Crystal record: CaY2ZrO6 (R3)

The starting structure is a calculated one from the Alexandria database (agm004948310).

Method
We optimised the atoms and lattice with plane-wave HSE06 in VASP, keeping the symmetry. For comparison we relaxed it with r2SCAN (VASP) and the machine-learned potential SevenNet-0+D3(BJ).

Computing times, on virtual CPUs of a shared Intel Xeon server
Method | k-points | One run
HSE06 (VASP) | 3×3×3 | 7.3 min on 16 CPUs
r2SCAN (VASP) | 6×6×6 | 5.5 min on 2 CPUs
SCAN+rVV10 (VASP) | 6×6×6 | 11 min on 1 CPU
LAK (VASP) | 6×6×6 | 14 min on 1 CPU
B1WC (VASP) | 3×3×3 | 5.5 min on 8 CPUs
HSE06+BSE (VASP) | 5×5×5 | 21 min on 16 CPUs
SevenNet-0+D3(BJ) | n/a | under 1 s on 1 CPU
One run is the wall time to compute the 10-atom cell from scratch, at fixed geometry with those k-points, plus any analysis of its bands, orbitals and charges, which differs between methods. Semilocal runs correct the energies, forces and stresses of HSE06 (VASP) for a coarse k-mesh, and a single run's time leaves them out. The time of a method with +BSE in its name includes its semilocal bands and screening, but not the run whose gap it borrows.

The HSE06 k-mesh is coarse, which can put its gap about 0.05 eV off.

Structure
The crystal is trigonal (R3). Its primitive cell in POSCAR format:
CaY2ZrO6
1.0
-4.9916 2.8479 1.6443
-4.9916 0 -3.2885
-4.9916 -2.8479 1.6443
O Ca Y Zr
6 1 2 1
Direct
0.5859 0.86 0.2092
0.86 0.2092 0.5859
0.2092 0.5859 0.86
0.4031 0.1087 0.6651
0.1087 0.6651 0.4031
0.6651 0.4031 0.1087
0.0002 0.0002 0.0002
0.7818 0.7818 0.7818
0.2795 0.2795 0.2795
0.4906 0.4906 0.4906

Ca has 6 O at 2.29 to 2.48 Å; Y has 6 O at 2.20 to 2.36 Å; Zr has 6 O at 2.07 to 2.16 Å.

Properties
Property | Method and value
Band gap (eV) | HSE06 gives 6.29, r2SCAN gives 5.16
Formation energy (eV/atom) | HSE06 gives −3.598, r2SCAN gives −3.747, SevenNet-0+D3(BJ) gives −3.484
Volume per atom (Å³) | HSE06 gives 14.02, r2SCAN gives 14.10, SevenNet-0+D3(BJ) gives 14.17
Bulk modulus (GPa) | SevenNet-0+D3(BJ) gives 129
Harmonic-mean electron mass (m_e) | HSE06 gives 0.628, r2SCAN gives 0.764

In HSE06 the gap is indirect. Excitons were added by the Bethe-Salpeter equation (HSE06+BSE, in VASP), on PBEsol bands moved rigidly to the gap of HSE06. In tests, such excitons' binding energies lay up to 35% above those of published calculations. The ions are held still. In a polar crystal their screening weakens the real binding, at times severalfold if it is well under 1 eV. The equation's k-mesh and limited bands can put its refractive index 5% off, or 10% near the absorption edge. HSE06's gap is often 1 to 3 eV too narrow in a wide-gap crystal, and about 1 eV in a thin film, which puts the excitons too low by as much, and an index up to 15% too high. In HSE06+BSE, the lowest direct exciton's binding energy is 1.09 eV, the lowest bright exciton's energy is 5.49 eV and the mean refractive index at 589 nm is 2.06. The binding energy counts from the smallest direct gap, and that exciton is dark or weak.

Stability
At 0 K, SevenNet-0+D3(BJ) finds no imaginary vibration in a supercell of 80 atoms.